Relaxed structures: Hf6CoP2

In Hf6CoP2, one Hf atom in 18 (14-fold site) was replaced by Nb, Mo or Ta. All runs used one cell of 27 atoms, in which the atoms and the lattice relaxed.

Hf6CoP2 (P31m), relaxed in GAM (VASP):
{"group": "P31m", "cell": {"a": 7.282, "c": 3.438}, "sites": [["Co", "1a", 0, 0, 0.9998], ["Hf", "3c", 0, 0.2544, 0.5], ["Hf", "3c", 0, 0.5887, 0.0001], ["P", "2b", "1/3", "2/3", 0.5]]}

Hf6CoP2 (P31m), relaxed in HSE06 (our DFT code):
{"group": "P31m", "cell": {"a": 7.325, "c": 3.464}, "sites": [["Co", "1a", 0, 0, 0.9995], ["Hf", "3c", 0, 0.2487, 0.5], ["Hf", "3c", 0, 0.5873, 0.0002], ["P", "2b", "1/3", "2/3", 0.5]]}

Nb substituting for Hf (14-fold site) in Hf6CoP2 (P31m), 1 in 18, relaxed in r2SCAN (our DFT code):
27
Lattice="3.6329 -6.2924 3.4846 7.2656 -0.0004 -3.485 3.6325 6.2924 3.485" pbc="T T T"
Hf 6.362 -1.576 -1.74
Hf 9.081 -0.006 -1.74
Co 10.875 -6.252 0.042
Hf 8.785 -2.633 0.016
Hf 4.284 0.021 -0.01
Co 7.244 0.037 -0.039
Hf 8.738 2.592 -0.01
Nb 9.978 -4.698 1.746
P 7.268 -4.204 1.745
P 3.64 -2.101 1.738
P 10.904 -2.104 1.745
Hf 6.37 -1.574 1.72
Hf 9.076 -0.012 1.72
P 3.625 2.099 1.744
P 10.897 2.089 1.738
P 7.268 4.202 1.744
Hf 6.355 1.577 1.772
Hf 5.111 -3.694 3.502
Hf 8.782 -2.626 3.459
Hf 4.269 -0.013 3.479
Co 7.277 -0.02 3.478
Hf 11.542 0.018 3.502
Hf 8.775 2.589 3.479
Hf 5.131 3.696 3.495
Hf 6.365 -1.565 5.246
Hf 9.071 -0.003 5.246
Hf 6.359 1.571 5.196

Nb substituting for Hf (14-fold site) in Hf6CoP2 (P31m), 1 in 18, relaxed in PBEsol (our DFT code):
27
Lattice="3.6064 -6.2465 3.4519 7.2107 -0.0013 -3.4522 3.6042 6.2454 3.4522" pbc="T T T"
Co 10.796 -6.211 0.035
Hf 8.72 -2.616 0.015
Hf 4.248 0.02 -0.009
Co 7.191 0.032 -0.034
Hf 8.674 2.576 -0.009
Nb 9.899 -4.658 1.729
P 7.219 -4.174 1.729
P 3.612 -2.084 1.721
P 10.82 -2.095 1.729
Hf 6.317 -1.574 1.709
Hf 1.811 -0.004 1.728
Hf 9.02 -0.014 1.709
Hf 6.301 1.575 1.75
P 3.598 2.083 1.728
P 10.814 2.074 1.721
P 7.212 4.17 1.728
Hf 9.913 4.673 1.728
Hf 8.718 -2.612 3.429
Hf 4.232 -0.013 3.448
Co 7.22 -0.017 3.445
Hf 8.71 2.573 3.448
Hf 5.076 -3.665 3.467
Hf 11.451 0.016 3.467
Hf 5.094 3.665 3.46
Hf 6.311 -1.565 5.193
Hf 9.014 -0.004 5.193
Hf 6.304 1.569 5.154

Nb substituting for Hf (14-fold site) in Hf6CoP2 (P31m), 1 in 18, relaxed in GAM (VASP):
27
Lattice="3.6296 -6.2866 3.437 7.2501 -0.0052 -3.4371 3.6206 6.2814 3.4371" pbc="T T T"
Co 10.863 -6.262 0.029
Hf 8.759 -2.619 0.016
Hf 4.284 0.019 -0.014
Co 7.235 0.021 -0.026
Hf 8.712 2.576 -0.014
Nb 9.944 -4.672 1.721
P 7.27 -4.201 1.721
P 3.63 -2.098 1.711
P 10.874 -2.121 1.721
Hf 6.339 -1.608 1.709
Hf 1.843 -0.006 1.718
Hf 9.094 -0.018 1.709
Hf 6.325 1.598 1.733
P 3.617 2.092 1.722
P 10.872 2.083 1.711
P 7.25 4.19 1.722
Hf 9.954 4.677 1.718
Hf 8.758 -2.617 3.416
Hf 4.268 -0.016 3.432
Co 7.254 -0.012 3.433
Hf 8.75 2.572 3.432
Hf 5.114 3.695 3.442
Hf 5.095 -3.701 3.456
Hf 11.528 0.014 3.456
Hf 6.327 1.594 5.14
Hf 6.333 -1.599 5.165
Hf 9.089 -0.008 5.165

Nb substituting for Hf (14-fold site) in Hf6CoP2 (P31m), 1 in 18, relaxed in HSE06 (our DFT code):
27
Lattice="3.6465 -6.3159 3.4667 7.2912 -0.002 -3.4684 3.6439 6.3154 3.4684" pbc="T T T"
Hf 6.387 -1.573 -1.733
Hf 9.104 -0.005 -1.733
Co 10.909 -6.268 0.045
Hf 8.818 -2.646 0.004
Hf 4.302 0.024 -0.007
Co 7.265 0.044 -0.043
Hf 8.764 2.599 -0.007
Nb 10.015 -4.72 1.736
P 7.302 -4.22 1.736
P 3.654 -2.109 1.728
P 10.939 -2.121 1.736
Hf 6.399 -1.576 1.707
Hf 9.1 -0.016 1.707
P 3.637 2.108 1.735
P 10.934 2.094 1.728
P 7.291 4.218 1.735
Hf 6.382 1.572 1.777
Hf 5.127 -3.709 3.486
Hf 8.814 -2.64 3.45
Hf 4.282 -0.016 3.457
Co 7.309 -0.033 3.46
Hf 11.584 0.019 3.486
Hf 8.808 2.597 3.457
Hf 5.147 3.711 3.481
Hf 6.39 -1.563 5.224
Hf 9.093 -0.002 5.224
Hf 6.386 1.565 5.156

Mo substituting for Hf (14-fold site) in Hf6CoP2 (P31m), 1 in 18, relaxed in r2SCAN (our DFT code):
27
Lattice="3.6173 -6.2654 3.4956 7.2257 -0.0064 -3.4977 3.6073 6.2608 3.4977" pbc="T T T"
Hf 6.339 -1.561 -1.746
Hf 9.015 -0.016 -1.746
Co 10.806 -6.208 0.035
Hf 8.755 -2.656 0.035
Hf 4.277 0.038 -0.019
Co 7.191 0.053 -0.034
Hf 8.661 2.569 -0.019
P 3.62 -2.089 1.743
Hf 6.345 -1.576 1.721
Hf 9.025 -0.028 1.721
P 3.592 2.08 1.75
P 10.832 2.074 1.743
P 7.235 4.184 1.75
Mo 9.916 -4.666 1.752
P 7.237 -4.197 1.752
P 10.849 -2.112 1.752
Hf 6.315 1.571 1.809
Hf 8.753 -2.652 3.444
Hf 5.062 -3.689 3.524
Hf 4.237 -0.025 3.49
Co 7.243 -0.036 3.487
Hf 11.496 0.026 3.524
Hf 8.737 2.573 3.49
Hf 5.099 3.676 3.511
Hf 6.319 1.564 5.185
Hf 6.335 -1.564 5.266
Hf 9.019 -0.014 5.266

Mo substituting for Hf (14-fold site) in Hf6CoP2 (P31m), 1 in 18, relaxed in PBEsol (our DFT code):
27
Lattice="3.5916 -6.2208 3.4626 7.1738 -0.0062 -3.4641 3.5815 6.2158 3.4641" pbc="T T T"
Hf 6.286 -1.556 -1.73
Hf 8.96 -0.012 -1.73
Co 10.732 -6.169 0.03
Hf 8.692 -2.636 0.031
Hf 4.242 0.038 -0.017
Co 7.143 0.047 -0.03
Hf 8.602 2.555 -0.017
Mo 9.843 -4.63 1.735
P 7.194 -4.167 1.736
P 3.594 -2.072 1.724
P 10.767 -2.104 1.736
Hf 6.294 -1.575 1.71
Hf 8.973 -0.029 1.71
P 3.567 2.066 1.734
P 10.753 2.061 1.724
P 7.183 4.154 1.734
Hf 6.265 1.568 1.782
Hf 8.691 -2.635 3.42
Hf 5.03 -3.659 3.487
Hf 4.203 -0.024 3.458
Co 7.188 -0.031 3.454
Hf 11.409 0.024 3.487
Hf 8.674 2.558 3.458
Hf 5.064 3.649 3.474
Hf 6.269 1.56 5.146
Hf 6.282 -1.563 5.212
Hf 8.968 -0.012 5.212

Mo substituting for Hf (14-fold site) in Hf6CoP2 (P31m), 1 in 18, relaxed in GAM (VASP):
27
Lattice="3.6144 -6.2603 3.4441 7.2125 -0.01 -3.4452 3.5976 6.2512 3.4452" pbc="T T T"
Co 10.796 -6.216 0.023
Hf 8.73 -2.639 0.031
Hf 4.277 0.036 -0.019
Co 7.186 0.035 -0.023
Hf 8.64 2.556 -0.019
Mo 9.886 -4.641 1.727
P 7.249 -4.192 1.728
P 3.612 -2.088 1.711
P 10.816 -2.133 1.728
Hf 6.316 -1.613 1.711
Hf 1.82 -0.009 1.721
Hf 9.049 -0.035 1.711
P 3.588 2.076 1.727
P 10.812 2.069 1.711
P 7.218 4.172 1.727
Hf 9.907 4.661 1.721
Hf 6.287 1.592 1.763
Hf 8.73 -2.638 3.406
Hf 4.24 -0.029 3.435
Co 7.221 -0.025 3.439
Hf 8.716 2.555 3.435
Hf 5.082 3.68 3.45
Hf 5.046 -3.691 3.476
Hf 11.483 0.026 3.476
Hf 6.29 1.587 5.123
Hf 6.301 -1.599 5.179
Hf 9.045 -0.015 5.179

Mo substituting for Hf (14-fold site) in Hf6CoP2 (P31m), 1 in 18, relaxed in HSE06 (our DFT code):
27
Lattice="3.6307 -6.2885 3.4777 7.2489 -0.0099 -3.4824 3.6159 6.2827 3.4824" pbc="T T T"
Hf 6.365 -1.557 -1.74
Hf 9.031 -0.018 -1.74
Co 10.837 -6.225 0.031
Hf 8.787 -2.675 0.03
Hf 4.297 0.041 -0.014
Co 7.212 0.055 -0.029
Hf 8.681 2.572 -0.014
Mo 9.949 -4.686 1.748
P 7.266 -4.217 1.743
P 3.632 -2.099 1.733
P 10.884 -2.129 1.743
Hf 6.371 -1.581 1.71
Hf 9.048 -0.035 1.71
P 3.599 2.089 1.741
P 10.867 2.078 1.733
P 7.256 4.201 1.741
Hf 6.337 1.569 1.824
Hf 8.785 -2.67 3.428
Hf 5.07 -3.707 3.509
Hf 4.247 -0.029 3.464
Co 7.27 -0.047 3.468
Hf 11.54 0.028 3.509
Hf 8.766 2.58 3.464
Hf 5.112 3.691 3.495
Hf 6.343 1.559 5.132
Hf 6.359 -1.562 5.241
Hf 9.038 -0.015 5.241

Ta substituting for Hf (14-fold site) in Hf6CoP2 (P31m), 1 in 18, relaxed in r2SCAN (our DFT code):
27
Lattice="3.634 -6.2943 3.4805 7.2671 -0.0009 -3.4811 3.6328 6.294 3.4811" pbc="T T T"
Hf 6.362 -1.571 -1.738
Hf 9.08 -0.002 -1.738
Co 10.88 -6.259 0.036
Hf 8.784 -2.629 0.016
Hf 4.283 0.018 -0.012
Co 7.248 0.033 -0.034
Hf 8.743 2.593 -0.012
Ta 9.988 -4.713 1.743
P 7.285 -4.206 1.742
P 3.638 -2.099 1.736
P 10.9 -2.119 1.742
Hf 6.37 -1.577 1.726
Hf 9.081 -0.012 1.726
P 3.627 2.099 1.742
P 10.899 2.092 1.736
P 7.269 4.201 1.742
Hf 6.355 1.578 1.758
Hf 5.115 -3.699 3.499
Hf 8.781 -2.623 3.456
Hf 4.268 -0.012 3.476
Co 7.272 -0.009 3.474
Hf 11.545 0.014 3.499
Hf 8.776 2.591 3.476
Hf 5.132 3.698 3.491
Hf 6.363 -1.566 5.232
Hf 9.075 0 5.232
Hf 6.358 1.574 5.202

Ta substituting for Hf (14-fold site) in Hf6CoP2 (P31m), 1 in 18, relaxed in PBEsol (our DFT code):
27
Lattice="3.6081 -6.2494 3.4489 7.2124 -0.0024 -3.4494 3.6041 6.2473 3.4494" pbc="T T T"
Co 10.802 -6.22 0.032
Hf 8.719 -2.613 0.015
Hf 4.247 0.018 -0.011
Co 7.195 0.027 -0.031
Hf 8.677 2.576 -0.011
Ta 9.909 -4.674 1.726
P 7.232 -4.176 1.727
P 3.611 -2.084 1.719
P 10.817 -2.106 1.727
Hf 6.317 -1.577 1.712
Hf 1.81 -0.001 1.727
Hf 9.024 -0.014 1.712
Hf 6.302 1.574 1.739
P 3.6 2.084 1.727
P 10.816 2.076 1.719
P 7.212 4.169 1.727
Hf 9.912 4.677 1.727
Hf 8.717 -2.609 3.428
Hf 4.232 -0.012 3.445
Co 7.218 -0.012 3.443
Hf 8.71 2.574 3.445
Hf 5.079 -3.669 3.465
Hf 11.454 0.012 3.465
Hf 5.094 3.667 3.456
Hf 6.309 -1.566 5.183
Hf 9.018 -0.002 5.183
Hf 6.304 1.57 5.16

Ta substituting for Hf (14-fold site) in Hf6CoP2 (P31m), 1 in 18, relaxed in GAM (VASP):
27
Lattice="3.6297 -6.2868 3.4337 7.25 -0.0056 -3.4342 3.6202 6.2815 3.4342" pbc="T T T"
Co 10.866 -6.268 0.022
Hf 8.757 -2.615 0.019
Hf 4.282 0.018 -0.016
Co 7.237 0.017 -0.02
Hf 8.714 2.576 -0.016
Ta 9.951 -4.683 1.718
P 7.283 -4.203 1.719
P 3.628 -2.096 1.71
P 10.868 -2.133 1.719
Hf 6.337 -1.611 1.713
Hf 1.839 -0.002 1.717
Hf 9.096 -0.017 1.713
Hf 6.324 1.598 1.721
P 3.617 2.092 1.72
P 10.872 2.086 1.71
P 7.25 4.189 1.72
Hf 9.952 4.682 1.717
Hf 8.756 -2.614 3.412
Hf 4.267 -0.013 3.429
Co 7.25 -0.006 3.43
Hf 8.748 2.574 3.429
Hf 5.113 3.695 3.437
Hf 5.095 -3.703 3.456
Hf 11.529 0.012 3.456
Hf 6.325 1.596 5.146
Hf 6.329 -1.6 5.156
Hf 9.091 -0.005 5.156

Ta substituting for Hf (14-fold site) in Hf6CoP2 (P31m), 1 in 18, relaxed in HSE06 (our DFT code):
27
Lattice="3.6484 -6.3192 3.4633 7.2932 -0.0029 -3.4648 3.6441 6.3176 3.4648" pbc="T T T"
Hf 6.387 -1.572 -1.731
Hf 9.105 -0.003 -1.731
Co 10.918 -6.282 0.039
Hf 8.816 -2.641 0.006
Hf 4.3 0.02 -0.009
Co 7.271 0.035 -0.037
Hf 8.77 2.6 -0.009
Ta 10.027 -4.739 1.733
P 7.315 -4.223 1.733
P 3.653 -2.108 1.727
P 10.937 -2.131 1.733
Hf 6.398 -1.579 1.714
Hf 9.106 -0.016 1.714
P 3.639 2.108 1.733
P 10.937 2.097 1.727
P 7.293 4.217 1.733
Hf 6.383 1.574 1.758
Hf 8.814 -2.636 3.446
Hf 5.131 -3.713 3.484
Hf 4.283 -0.013 3.455
Co 7.304 -0.022 3.457
Hf 11.587 0.014 3.484
Hf 8.807 2.599 3.455
Hf 5.149 3.711 3.477
Hf 6.39 -1.566 5.21
Hf 9.099 -0.002 5.21
Hf 6.387 1.568 5.168
